Relaxed structures: LaCo2P2

Films of LaCo2P2 with (100) faces were cut to different thicknesses. Each has the bulk's composition, and bare surfaces. Indices refer to the conventional cell of the ordered crystal (P4/nmm). The in-plane lattice was held at the bulk's, and all atoms relaxed.

LaCo2P2 (P4/nmm), spin-polarized, relaxed in r2SCAN:
{"group": "P4/nmm", "origin": 2, "cell": {"a": 4.037, "c": 9.241}, "sites": [["Co", "2a", 0.25, 0.75, 0], ["Co", "2c", 0.25, 0.25, 0.3919], ["La", "2c", 0.25, 0.25, 0.7454], ["P", "2b", 0.25, 0.75, 0.5], ["P", "2c", 0.25, 0.25, 0.1258]]}

LaCo2P2 (P4/nmm), spin-polarized, relaxed in PBEsol:
{"group": "P4/nmm", "origin": 2, "cell": {"a": 3.981, "c": 9.179}, "sites": [["Co", "2a", 0.25, 0.75, 0], ["Co", "2c", 0.25, 0.25, 0.3887], ["La", "2c", 0.25, 0.25, 0.7448], ["P", "2b", 0.25, 0.75, 0.5], ["P", "2c", 0.25, 0.25, 0.1283]]}

The (100) surface of LaCo2P2 (P4/nmm), 4.0 Å film, spin-polarized, relaxed in r2SCAN (doubtful):
10
Lattice="4.0373 0 0 0 9.2413 0 0 0 14.9905" pbc="T T F"
P 2.019 4.424 6.135
La 0 6.67 6.233
P 0 1.519 6.774
Co 0 3.783 6.903
Co 2.019 0.38 6.997
Co 0 8.862 7.993
Co 2.019 5.459 8.088
P 2.019 7.722 8.217
La 2.019 2.572 8.757
P 0 4.817 8.855

The (100) surface of LaCo2P2 (P4/nmm), 4.0 Å film, spin-polarized, relaxed in PBEsol:
10
Lattice="3.9811 0 0 0 9.1792 0 0 0 14.9905" pbc="T T F"
P 1.991 4.401 6.111
La 0 6.728 6.271
P 0 1.449 6.759
Co 0 3.805 6.949
Co 1.991 0.387 6.966
Co 1.991 5.374 8.041
Co 0 8.792 8.025
P 1.991 7.73 8.231
La 1.991 2.451 8.72
P 0 4.778 8.879

The (100) surface of LaCo2P2 (P4/nmm), 6.0 Å film, spin-polarized, relaxed in r2SCAN (doubtful):
15
Lattice="4.0373 0 0 0 9.2413 0 0 0 16.9811" pbc="T T F"
P 2.019 4.737 6.246
Co 0 3.572 6.421
La 0 6.888 6.386
P 0 1.014 6.557
Co 2.019 0.144 6.945
La 2.019 2.538 8.491
P 0 4.658 8.491
Co 2.019 5.626 8.491
P 2.019 7.853 8.491
Co 0 9.107 8.491
Co 2.019 0.144 10.036
P 0 1.014 10.424
Co 0 3.572 10.56
La 0 6.888 10.595
P 2.019 4.737 10.735

The (100) surface of LaCo2P2 (P4/nmm), 6.0 Å film, spin-polarized, relaxed in PBEsol:
15
Lattice="3.9811 0 0 0 9.1792 0 0 0 16.9811" pbc="T T F"
P 1.991 4.624 6.386
La 0 6.88 6.404
P 0 1.013 6.567
Co 0 3.614 6.589
Co 1.991 0.094 6.855
La 1.991 2.39 8.491
P 0 4.694 8.491
Co 1.991 5.64 8.491
P 1.991 7.853 8.491
Co 0 9.042 8.491
Co 1.991 0.094 10.126
P 0 1.013 10.414
Co 0 3.614 10.392
P 1.991 4.624 10.595
La 0 6.88 10.577

The (100) surface of LaCo2P2 (P4/nmm), 8.0 Å film, spin-polarized, relaxed in r2SCAN:
20
Lattice="4.0373 0 0 0 9.2413 0 0 0 18.9716" pbc="T T F"
P 2.019 4.77 6.251
La 0 6.968 6.433
Co 0 3.834 6.483
P 0 0.867 6.569
Co 2.019 0.051 6.947
La 2.019 2.452 8.289
P 0 4.705 8.471
Co 2.019 5.667 8.486
P 2.019 7.932 8.624
Co 0 9.181 8.603
P 0 1.31 10.348
Co 2.019 0.06 10.369
Co 0 3.574 10.486
P 2.019 4.536 10.501
La 0 6.79 10.683
Co 0 9.191 12.025
P 2.019 8.375 12.402
La 2.019 2.274 12.538
Co 2.019 5.407 12.488
P 0 4.472 12.721

The (100) surface of LaCo2P2 (P4/nmm), 8.0 Å film, spin-polarized, relaxed in PBEsol:
20
Lattice="3.9811 0 0 0 9.1792 0 0 0 18.9716" pbc="T T F"
P 1.991 4.683 6.328
Co 0 3.682 6.516
La 0 6.92 6.475
P 0 0.94 6.58
Co 1.991 0.07 6.93
La 1.991 2.416 8.347
P 0 4.65 8.472
Co 1.991 5.632 8.48
P 1.991 7.89 8.612
Co 0 9.124 8.593
Co 1.991 0.055 10.379
P 0 1.289 10.36
Co 0 3.548 10.492
P 1.991 4.529 10.5
La 0 6.763 10.625
Co 0 9.11 12.042
P 1.991 8.239 12.392
La 1.991 2.259 12.496
Co 1.991 5.497 12.455
P 0 4.497 12.644
